Relaxed structures: Ni2AuGa

Biaxial strain was applied to Ni2AuGa in the (001) plane. Positive strain is tensile. The atoms and the rest of the lattice relaxed, so that the only stress is the imposed one.

Ni2AuGa (P4/mmm), relaxed in WC (GPAW):
{"group": "P4/mmm", "cell": {"a": 3.81, "c": 3.575}, "sites": [["Au", "1a", 0, 0, 0], ["Ga", "1c", 0.5, 0.5, 0], ["Ni", "2e", 0, 0.5, 0.5]]}

Ni2AuGa (P4/mmm), relaxed in r2SCAN-L (VASP):
{"group": "P4/mmm", "cell": {"a": 3.835, "c": 3.584}, "sites": [["Au", "1a", 0, 0, 0], ["Ga", "1c", 0.5, 0.5, 0], ["Ni", "2e", 0, 0.5, 0.5]]}

Ni2AuGa (P4/mmm), relaxed in HSE12s (our DFT code):
{"group": "P4/mmm", "cell": {"a": 3.814, "c": 3.543}, "sites": [["Au", "1a", 0, 0, 0], ["Ga", "1c", 0.5, 0.5, 0], ["Ni", "2e", 0, 0.5, 0.5]]}

Ni2AuGa (P4/mmm), -2.4% biaxial strain in the (001) plane, relaxed in r2SCAN (our DFT code):
{"group": "P4/mmm", "cell": {"a": 3.713, "c": 3.682}, "sites": [["Au", "1a", 0, 0, 0], ["Ga", "1c", 0.5, 0.5, 0], ["Ni", "2e", 0, 0.5, 0.5]]}

Ni2AuGa (P4/mmm), -2.4% biaxial strain in the (001) plane, relaxed in PBEsol (our DFT code):
{"group": "P4/mmm", "cell": {"a": 3.699, "c": 3.665}, "sites": [["Au", "1a", 0, 0, 0], ["Ga", "1c", 0.5, 0.5, 0], ["Ni", "2e", 0, 0.5, 0.5]]}

Ni2AuGa (P4/mmm), -2.4% biaxial strain in the (001) plane, relaxed in WC (GPAW):
{"group": "P4/mmm", "cell": {"a": 3.718, "c": 3.686}, "sites": [["Au", "1a", 0, 0, 0], ["Ga", "1c", 0.5, 0.5, 0], ["Ni", "2e", 0, 0.5, 0.5]]}

Ni2AuGa (P4/mmm), -2.4% biaxial strain in the (001) plane, relaxed in r2SCAN-L (VASP):
{"group": "P4/mmm", "cell": {"a": 3.743, "c": 3.697}, "sites": [["Au", "1a", 0, 0, 0], ["Ga", "1c", 0.5, 0.5, 0], ["Ni", "2e", 0, 0.5, 0.5]]}

Ni2AuGa (P4/mmm), -2.4% biaxial strain in the (001) plane, relaxed in r2SCAN+rVV10 (VASP):
{"group": "P4/mmm", "cell": {"a": 3.704, "c": 3.671}, "sites": [["Au", "1a", 0, 0, 0], ["Ga", "1c", 0.5, 0.5, 0], ["Ni", "2e", 0, 0.5, 0.5]]}

Ni2AuGa (P4/mmm), -2.4% biaxial strain in the (001) plane, relaxed in HSE06 (our DFT code):
{"group": "P4/mmm", "cell": {"a": 3.724, "c": 3.664}, "sites": [["Au", "1a", 0, 0, 0], ["Ga", "1c", 0.5, 0.5, 0], ["Ni", "2e", 0, 0.5, 0.5]]}

Ni2AuGa (P4/mmm), -2.4% biaxial strain in the (001) plane, relaxed in HSE12s (our DFT code):
{"group": "P4/mmm", "cell": {"a": 3.723, "c": 3.646}, "sites": [["Au", "1a", 0, 0, 0], ["Ga", "1c", 0.5, 0.5, 0], ["Ni", "2e", 0, 0.5, 0.5]]}

Ni2AuGa (P4/mmm), -1.2% biaxial strain in the (001) plane, relaxed in r2SCAN (our DFT code):
{"group": "P4/mmm", "cell": {"a": 3.758, "c": 3.628}, "sites": [["Au", "1a", 0, 0, 0], ["Ga", "1c", 0.5, 0.5, 0], ["Ni", "2e", 0, 0.5, 0.5]]}

Ni2AuGa (P4/mmm), -1.2% biaxial strain in the (001) plane, relaxed in PBEsol (our DFT code):
{"group": "P4/mmm", "cell": {"a": 3.744, "c": 3.612}, "sites": [["Au", "1a", 0, 0, 0], ["Ga", "1c", 0.5, 0.5, 0], ["Ni", "2e", 0, 0.5, 0.5]]}

Ni2AuGa (P4/mmm), -1.2% biaxial strain in the (001) plane, relaxed in WC (GPAW):
{"group": "P4/mmm", "cell": {"a": 3.764, "c": 3.631}, "sites": [["Au", "1a", 0, 0, 0], ["Ga", "1c", 0.5, 0.5, 0], ["Ni", "2e", 0, 0.5, 0.5]]}

Ni2AuGa (P4/mmm), -1.2% biaxial strain in the (001) plane, relaxed in r2SCAN-L (VASP):
{"group": "P4/mmm", "cell": {"a": 3.789, "c": 3.64}, "sites": [["Au", "1a", 0, 0, 0], ["Ga", "1c", 0.5, 0.5, 0], ["Ni", "2e", 0, 0.5, 0.5]]}

Ni2AuGa (P4/mmm), -1.2% biaxial strain in the (001) plane, relaxed in r2SCAN+rVV10 (VASP):
{"group": "P4/mmm", "cell": {"a": 3.749, "c": 3.617}, "sites": [["Au", "1a", 0, 0, 0], ["Ga", "1c", 0.5, 0.5, 0], ["Ni", "2e", 0, 0.5, 0.5]]}

Ni2AuGa (P4/mmm), -1.2% biaxial strain in the (001) plane, relaxed in HSE06 (our DFT code):
{"group": "P4/mmm", "cell": {"a": 3.77, "c": 3.611}, "sites": [["Au", "1a", 0, 0, 0], ["Ga", "1c", 0.5, 0.5, 0], ["Ni", "2e", 0, 0.5, 0.5]]}

Ni2AuGa (P4/mmm), -1.2% biaxial strain in the (001) plane, relaxed in HSE12s (our DFT code):
{"group": "P4/mmm", "cell": {"a": 3.769, "c": 3.596}, "sites": [["Au", "1a", 0, 0, 0], ["Ga", "1c", 0.5, 0.5, 0], ["Ni", "2e", 0, 0.5, 0.5]]}

Ni2AuGa (P4/mmm), +1.2% biaxial strain in the (001) plane, relaxed in r2SCAN (our DFT code):
{"group": "P4/mmm", "cell": {"a": 3.85, "c": 3.516}, "sites": [["Au", "1a", 0, 0, 0], ["Ga", "1c", 0.5, 0.5, 0], ["Ni", "2e", 0, 0.5, 0.5]]}

Ni2AuGa (P4/mmm), +1.2% biaxial strain in the (001) plane, relaxed in PBEsol (our DFT code):
{"group": "P4/mmm", "cell": {"a": 3.835, "c": 3.5}, "sites": [["Au", "1a", 0, 0, 0], ["Ga", "1c", 0.5, 0.5, 0], ["Ni", "2e", 0, 0.5, 0.5]]}

Ni2AuGa (P4/mmm), +1.2% biaxial strain in the (001) plane, relaxed in WC (GPAW):
{"group": "P4/mmm", "cell": {"a": 3.855, "c": 3.518}, "sites": [["Au", "1a", 0, 0, 0], ["Ga", "1c", 0.5, 0.5, 0], ["Ni", "2e", 0, 0.5, 0.5]]}

Ni2AuGa (P4/mmm), +1.2% biaxial strain in the (001) plane, relaxed in r2SCAN-L (VASP):
{"group": "P4/mmm", "cell": {"a": 3.881, "c": 3.531}, "sites": [["Au", "1a", 0, 0, 0], ["Ga", "1c", 0.5, 0.5, 0], ["Ni", "2e", 0, 0.5, 0.5]]}

Ni2AuGa (P4/mmm), +1.2% biaxial strain in the (001) plane, relaxed in r2SCAN+rVV10 (VASP):
{"group": "P4/mmm", "cell": {"a": 3.84, "c": 3.505}, "sites": [["Au", "1a", 0, 0, 0], ["Ga", "1c", 0.5, 0.5, 0], ["Ni", "2e", 0, 0.5, 0.5]]}

Ni2AuGa (P4/mmm), +1.2% biaxial strain in the (001) plane, relaxed in HSE06 (our DFT code):
{"group": "P4/mmm", "cell": {"a": 3.862, "c": 3.506}, "sites": [["Au", "1a", 0, 0, 0], ["Ga", "1c", 0.5, 0.5, 0], ["Ni", "2e", 0, 0.5, 0.5]]}

Ni2AuGa (P4/mmm), +1.2% biaxial strain in the (001) plane, relaxed in HSE12s (our DFT code):
{"group": "P4/mmm", "cell": {"a": 3.86, "c": 3.487}, "sites": [["Au", "1a", 0, 0, 0], ["Ga", "1c", 0.5, 0.5, 0], ["Ni", "2e", 0, 0.5, 0.5]]}

Ni2AuGa (P4/mmm), +2.4% biaxial strain in the (001) plane, relaxed in r2SCAN (our DFT code):
{"group": "P4/mmm", "cell": {"a": 3.895, "c": 3.458}, "sites": [["Au", "1a", 0, 0, 0], ["Ga", "1c", 0.5, 0.5, 0], ["Ni", "2e", 0, 0.5, 0.5]]}

Ni2AuGa (P4/mmm), +2.4% biaxial strain in the (001) plane, relaxed in PBEsol (our DFT code):
{"group": "P4/mmm", "cell": {"a": 3.881, "c": 3.442}, "sites": [["Au", "1a", 0, 0, 0], ["Ga", "1c", 0.5, 0.5, 0], ["Ni", "2e", 0, 0.5, 0.5]]}

Ni2AuGa (P4/mmm), +2.4% biaxial strain in the (001) plane, relaxed in WC (GPAW):
{"group": "P4/mmm", "cell": {"a": 3.901, "c": 3.459}, "sites": [["Au", "1a", 0, 0, 0], ["Ga", "1c", 0.5, 0.5, 0], ["Ni", "2e", 0, 0.5, 0.5]]}

Ni2AuGa (P4/mmm), +2.4% biaxial strain in the (001) plane, relaxed in r2SCAN-L (VASP):
{"group": "P4/mmm", "cell": {"a": 3.927, "c": 3.473}, "sites": [["Au", "1a", 0, 0, 0], ["Ga", "1c", 0.5, 0.5, 0], ["Ni", "2e", 0, 0.5, 0.5]]}

Ni2AuGa (P4/mmm), +2.4% biaxial strain in the (001) plane, relaxed in r2SCAN+rVV10 (VASP):
{"group": "P4/mmm", "cell": {"a": 3.886, "c": 3.445}, "sites": [["Au", "1a", 0, 0, 0], ["Ga", "1c", 0.5, 0.5, 0], ["Ni", "2e", 0, 0.5, 0.5]]}

Ni2AuGa (P4/mmm), +2.4% biaxial strain in the (001) plane, relaxed in HSE06 (our DFT code):
{"group": "P4/mmm", "cell": {"a": 3.908, "c": 3.449}, "sites": [["Au", "1a", 0, 0, 0], ["Ga", "1c", 0.5, 0.5, 0], ["Ni", "2e", 0, 0.5, 0.5]]}

Ni2AuGa (P4/mmm), +2.4% biaxial strain in the (001) plane, relaxed in HSE12s (our DFT code):
{"group": "P4/mmm", "cell": {"a": 3.906, "c": 3.428}, "sites": [["Au", "1a", 0, 0, 0], ["Ga", "1c", 0.5, 0.5, 0], ["Ni", "2e", 0, 0.5, 0.5]]}

Ni2AuGa (P4/mmm), +2.4% biaxial strain in the (001) plane, other dimensions held, relaxed in r2SCAN (our DFT code):
{"group": "P4/mmm", "cell": {"a": 3.895, "c": 3.572}, "sites": [["Au", "1a", 0, 0, 0], ["Ga", "1c", 0.5, 0.5, 0], ["Ni", "2e", 0, 0.5, 0.5]]}

Ni2AuGa (P4/mmm), +2.4% biaxial strain in the (001) plane, other dimensions held, relaxed in PBEsol (our DFT code):
{"group": "P4/mmm", "cell": {"a": 3.881, "c": 3.556}, "sites": [["Au", "1a", 0, 0, 0], ["Ga", "1c", 0.5, 0.5, 0], ["Ni", "2e", 0, 0.5, 0.5]]}

Ni2AuGa (P4/mmm), +2.4% biaxial strain in the (001) plane, other dimensions held, relaxed in WC (GPAW):
{"group": "P4/mmm", "cell": {"a": 3.901, "c": 3.575}, "sites": [["Au", "1a", 0, 0, 0], ["Ga", "1c", 0.5, 0.5, 0], ["Ni", "2e", 0, 0.5, 0.5]]}

Ni2AuGa (P4/mmm), +2.4% biaxial strain in the (001) plane, other dimensions held, relaxed in r2SCAN-L (VASP):
{"group": "P4/mmm", "cell": {"a": 3.927, "c": 3.584}, "sites": [["Au", "1a", 0, 0, 0], ["Ga", "1c", 0.5, 0.5, 0], ["Ni", "2e", 0, 0.5, 0.5]]}

Ni2AuGa (P4/mmm), +2.4% biaxial strain in the (001) plane, other dimensions held, relaxed in r2SCAN+rVV10 (VASP):
{"group": "P4/mmm", "cell": {"a": 3.886, "c": 3.561}, "sites": [["Au", "1a", 0, 0, 0], ["Ga", "1c", 0.5, 0.5, 0], ["Ni", "2e", 0, 0.5, 0.5]]}

Ni2AuGa (P4/mmm), +2.4% biaxial strain in the (001) plane, other dimensions held, relaxed in HSE06 (our DFT code):
{"group": "P4/mmm", "cell": {"a": 3.908, "c": 3.56}, "sites": [["Au", "1a", 0, 0, 0], ["Ga", "1c", 0.5, 0.5, 0], ["Ni", "2e", 0, 0.5, 0.5]]}

Ni2AuGa (P4/mmm), +2.4% biaxial strain in the (001) plane, other dimensions held, relaxed in HSE12s (our DFT code):
{"group": "P4/mmm", "cell": {"a": 3.906, "c": 3.543}, "sites": [["Au", "1a", 0, 0, 0], ["Ga", "1c", 0.5, 0.5, 0], ["Ni", "2e", 0, 0.5, 0.5]]}
